Al4NP2Sb (P1)

Al4NP2Sb was built from Ga4NP2Sb (Pm; itself made from GaP by substitution) by replacing Ga by Al, then rearranging the P and Sb atoms into a pattern of space group P1.

The geometry is from r2SCAN (VASP, 520 eV cutoff). Values from PBEsol (VASP) and the machine-learned potential PET-OMAD-S follow a separate relaxation.

Computing times, on virtual CPUs of a shared Intel Xeon server
Method | k-points | One run
r2SCAN (VASP) | 6×6×6 | not given
r2SCAN (GPAW) | 6×6×6 | 38 min on 8 CPUs
PBEsol (VASP) | 6×6×6 | not given
TASK (VASP) | 6×6×6 | not given
HSE06 (VASP) | 6×6×6 | not given
PET-OMAD-S | n/a | under 1 s on 1 CPU
One run is the wall time to compute the 16-atom cell from scratch, at fixed geometry with those k-points, plus any analysis of its bands, orbitals and charges, which differs between methods. HSE06 (VASP) takes its exact exchange from every second k-point along each axis.

An atom moved by 0.9 Å as the cell relaxed, so its bonds may not be those that it was built with. The formation energy's elemental references include orthorhombic P. The density of states is a broadened average over interpolated bands, and can be 20% or more from the value at the Fermi level itself.

Method | Formation energy (eV/atom) | Volume per atom (Å³) | Bulk modulus (GPa) | Density of states within 0.4 eV of E_F (states/eV per atom)
r2SCAN | −0.511 | 20.17 | n/a | 0.12
PBEsol | −0.385 | 20.03 | n/a | 0.15
PET-OMAD-S | −0.401 | 20.02 | 72 | n/a

It has no band gap in r2SCAN. It has none in HSE06 either.

At 0 K, PET-OMAD-S finds no imaginary vibration at the zone centre.

The crystal is triclinic (P1). Its primitive cell in POSCAR format:
Al4NP2Sb
1.0
0.189 -7.9511 -0.0594
6.5873 -4.1482 0.0009
-2.227 4.085 6.2755
N P Sb Al
2 4 2 8
Direct
0.1062 0.6256 0.8735
0.6772 0.6487 0.8487
0.1081 0.13 0.3678
0.1418 0.1191 0.89
0.6172 0.1281 0.8693
0.6171 0.6279 0.368
0.6211 0.1233 0.3662
0.1368 0.6066 0.3795
0.0082 0.9614 0.9798
0.5267 0.9418 0.9551
0.4109 0.4926 0.009
0.9725 0.5257 0.9558
0.0025 0.513 0.5506
0.5477 0.5363 0.562
0.0269 0.0154 0.5264
0.4792 0.0044 0.4983